Relaxed structures: CdHgSSe

In CdHgSSe, one Se atom in 9 was replaced by P, Sb or I. All runs used one cell of 36 atoms, in which the atoms and the lattice relaxed.

P substituting for Se in CdHgSSe (P3m1), 1 in 9, relaxed in PBEsol (Quantum ESPRESSO):
{"group": "R3m", "cell": {"a": 12.638, "c": 20.778}, "sites": [["Cd", "9b", 0.2144, 0.1072, 0.2816], ["Cd", "9b", 0.2201, 0.1101, 0.9483], ["Cd", "9b", 0.2213, 0.4426, 0.2802], ["Hg", "3a", 0, 0, 0.1249], ["Hg", "3a", 0, 0, 0.4416], ["Hg", "3a", 0, 0, 0.771], ["Hg", "18c", 0.0032, 0.3346, 0.774], ["P", "3a", 0, 0, 0.2412], ["S", "9b", 0.217, 0.1085, 0.0693], ["S", "9b", 0.2216, 0.4431, 0.4023], ["S", "9b", 0.2217, 0.4435, 0.0704], ["Se", "3a", 0, 0, 0.5696], ["Se", "3a", 0, 0, 0.8997], ["Se", "18c", 0.0002, 0.3354, 0.569]]}

Sb substituting for Se in CdHgSSe (P3m1), 1 in 9, spin-polarized, relaxed in PBEsol (Quantum ESPRESSO):
{"group": "R3m", "cell": {"a": 12.704, "c": 20.937}, "sites": [["Cd", "9b", 0.216, 0.4321, 0.9541], ["Cd", "9b", 0.2216, 0.1108, 0.9459], ["Cd", "9b", 0.222, 0.111, 0.6142], ["Hg", "3a", 0, 0, 0.1148], ["Hg", "3a", 0, 0, 0.4403], ["Hg", "3a", 0, 0, 0.772], ["Hg", "18c", 0.0001, 0.3385, 0.4405], ["S", "9b", 0.2206, 0.4412, 0.0741], ["S", "9b", 0.2207, 0.1103, 0.0663], ["S", "9b", 0.2219, 0.4438, 0.4023], ["Sb", "3a", 0, 0, 0.2418], ["Se", "3a", 0, 0, 0.5689], ["Se", "3a", 0, 0, 0.8999], ["Se", "18c", 0.0002, 0.3334, 0.5684]]}

I substituting for Se in CdHgSSe (P3m1), 1 in 9, relaxed in PBEsol (Quantum ESPRESSO):
{"group": "R3m", "cell": {"a": 12.81, "c": 20.852}, "sites": [["Cd", "9b", 0.2109, 0.4219, 0.6204], ["Cd", "9b", 0.2201, 0.1101, 0.284], ["Cd", "9b", 0.2203, 0.4406, 0.2792], ["Hg", "3a", 0, 0, 0.1083], ["Hg", "3a", 0, 0, 0.4441], ["Hg", "3a", 0, 0, 0.7474], ["Hg", "18c", 0.0016, 0.3347, 0.107], ["I", "3a", 0, 0, 0.9012], ["S", "9b", 0.2204, 0.4407, 0.4019], ["S", "9b", 0.2208, 0.1104, 0.4055], ["S", "9b", 0.222, 0.444, 0.7398], ["Se", "3a", 0, 0, 0.237], ["Se", "3a", 0, 0, 0.5727], ["Se", "18c", 0.0031, 0.335, 0.9029]]}
